Relaxed structures: ZrCl3

Biaxial strain was applied to ZrCl3 in the (0001) plane. Positive strain is tensile. The atoms and the rest of the lattice relaxed, so that the only stress is the imposed one.

ZrCl3 (P63/mcm), relaxed in rev-vdW-DF2 (Quantum ESPRESSO):
{"group": "P6_3/mcm", "cell": {"a": 6.364, "c": 6.03}, "sites": [["Cl", "6g", 0, 0.3227, 0.25], ["Zr", "2b", 0, 0, 0]]}

ZrCl3 (P63/mcm), relaxed in LDA (SIESTA):
{"group": "P6_3/mcm", "cell": {"a": 6.076, "c": 5.934}, "sites": [["Cl", "6g", 0, 0.3335, 0.25], ["Zr", "2b", 0, 0, 0]]}

ZrCl3 (P63/mcm), -0.8% biaxial strain in the (0001) plane, relaxed in r2SCAN+D3(BJ) (VASP):
{"group": "P6_3/mcm", "cell": {"a": 6.293, "c": 6.009}, "sites": [["Cl", "6g", 0, 0.3259, 0.25], ["Zr", "2b", 0, 0, 0]]}

ZrCl3 (P63/mcm), -0.8% biaxial strain in the (0001) plane, relaxed in rev-vdW-DF2 (Quantum ESPRESSO):
{"group": "P6_3/mcm", "cell": {"a": 6.315, "c": 6.034}, "sites": [["Cl", "6g", 0, 0.3248, 0.25], ["Zr", "2b", 0, 0, 0]]}

ZrCl3 (P63/mcm), -0.8% biaxial strain in the (0001) plane, relaxed in LDA (SIESTA):
{"group": "P6_3/mcm", "cell": {"a": 6.029, "c": 5.94}, "sites": [["Cl", "6g", 0, 0.3357, 0.25], ["Zr", "2b", 0, 0, 0]]}

ZrCl3 (P63/mcm), +0.8% biaxial strain in the (0001) plane, relaxed in r2SCAN+D3(BJ) (VASP):
{"group": "P6_3/mcm", "cell": {"a": 6.394, "c": 6.001}, "sites": [["Cl", "6g", 0, 0.3214, 0.25], ["Zr", "2b", 0, 0, 0]]}

ZrCl3 (P63/mcm), +0.8% biaxial strain in the (0001) plane, relaxed in rev-vdW-DF2 (Quantum ESPRESSO):
{"group": "P6_3/mcm", "cell": {"a": 6.417, "c": 6.025}, "sites": [["Cl", "6g", 0, 0.3203, 0.25], ["Zr", "2b", 0, 0, 0]]}

ZrCl3 (P63/mcm), +0.8% biaxial strain in the (0001) plane, relaxed in LDA (SIESTA):
{"group": "P6_3/mcm", "cell": {"a": 6.126, "c": 5.928}, "sites": [["Cl", "6g", 0, 0.3312, 0.25], ["Zr", "2b", 0, 0, 0]]}

ZrCl3 (P63/mcm), +1.6% biaxial strain in the (0001) plane, relaxed in r2SCAN+D3(BJ) (VASP):
{"group": "P6_3/mcm", "cell": {"a": 6.445, "c": 5.997}, "sites": [["Cl", "6g", 0, 0.3191, 0.25], ["Zr", "2b", 0, 0, 0]]}

ZrCl3 (P63/mcm), +1.6% biaxial strain in the (0001) plane, relaxed in rev-vdW-DF2 (Quantum ESPRESSO):
{"group": "P6_3/mcm", "cell": {"a": 6.468, "c": 6.022}, "sites": [["Cl", "6g", 0, 0.318, 0.25], ["Zr", "2b", 0, 0, 0]]}

ZrCl3 (P63/mcm), +1.6% biaxial strain in the (0001) plane, relaxed in LDA (SIESTA):
{"group": "P6_3/mcm", "cell": {"a": 6.175, "c": 5.922}, "sites": [["Cl", "6g", 0, 0.3289, 0.25], ["Zr", "2b", 0, 0, 0]]}

ZrCl3 (P63/mcm), +1.6% biaxial strain in the (0001) plane, other dimensions held, relaxed in r2SCAN+D3(BJ) (VASP):
{"group": "P6_3/mcm", "cell": {"a": 6.445, "c": 6.008}, "sites": [["Cl", "6g", 0, 0.3189, 0.25], ["Zr", "2b", 0, 0, 0]]}

ZrCl3 (P63/mcm), +1.6% biaxial strain in the (0001) plane, other dimensions held, relaxed in rev-vdW-DF2 (Quantum ESPRESSO):
{"group": "P6_3/mcm", "cell": {"a": 6.468, "c": 6.032}, "sites": [["Cl", "6g", 0, 0.3179, 0.25], ["Zr", "2b", 0, 0, 0]]}

ZrCl3 (P63/mcm), +1.6% biaxial strain in the (0001) plane, other dimensions held, relaxed in LDA (SIESTA):
{"group": "P6_3/mcm", "cell": {"a": 6.175, "c": 5.94}, "sites": [["Cl", "6g", 0, 0.3286, 0.25], ["Zr", "2b", 0, 0, 0]]}
